Computed properties of ZrSn3Se6Te2 (P1)

This crystal was modelled from Zr2Se3Te (Cc) by replacing 75% of the Zr by Sn in an ordered pattern.

The geometry is from rev-vdW-DF2 (VASP, 450 eV cutoff). Single-point runs followed with r2SCAN+D3(BJ) (VASP).

Computing times, on virtual CPUs of a shared Intel Xeon server
Method | k-points | One run
rev-vdW-DF2 (VASP) | 5×5×6 | 2 min on 16 CPUs
r2SCAN+D3(BJ) (VASP) | 5×5×6 | 3.4 min on 8 CPUs
HSE06+D3(BJ) (VASP) | 3×3×3 | 19 min on 16 CPUs
One run is the wall time to compute the 12-atom cell from scratch, at fixed geometry with those k-points, plus any analysis of its bands, orbitals and charges, which differs between methods.

The density of states is a broadened average over interpolated bands, and can be 20% or more from the value at the Fermi level itself.

data_ZrSn3Se6Te2
_symmetry_space_group_name_H-M 'P1'
_symmetry_Int_Tables_number 1
_cell_length_a 6.903
_cell_length_b 7.391
_cell_length_c 7.426
_cell_angle_alpha 65.79
_cell_angle_beta 73.62
_cell_angle_gamma 73.43
loop_
_atom_site_label
_atom_site_fract_x
_atom_site_fract_y
_atom_site_fract_z
Se1 0.2325 0.2578 0.5063
Se2 0.7478 0.4748 0.2733
Se3 0.7569 0.0244 0.7162
Se4 0.22 0.733 0.9978
Se5 0.7148 0.0067 0.2341
Se6 0.2765 0.2069 0.039
Sn1 0.003 0.1273 0.8951
Zr1 0.5391 0.8263 0.0624
Sn2 0.4758 0.3825 0.6514
Sn3 0.9785 0.6503 0.3822
Te1 0.2706 0.8077 0.4795
Te2 0.7353 0.5435 0.8038

Method | Formation energy (eV/atom) | Volume per atom (Å³) | Density of states within 0.4 eV of E_F (states/eV per atom)
rev-vdW-DF2 | −0.470 | 27.10 | 0.46
r2SCAN+D3(BJ) | n/a | n/a | 0.36

It has no band gap in rev-vdW-DF2, and the states at the Fermi level are mainly Se p and Te p.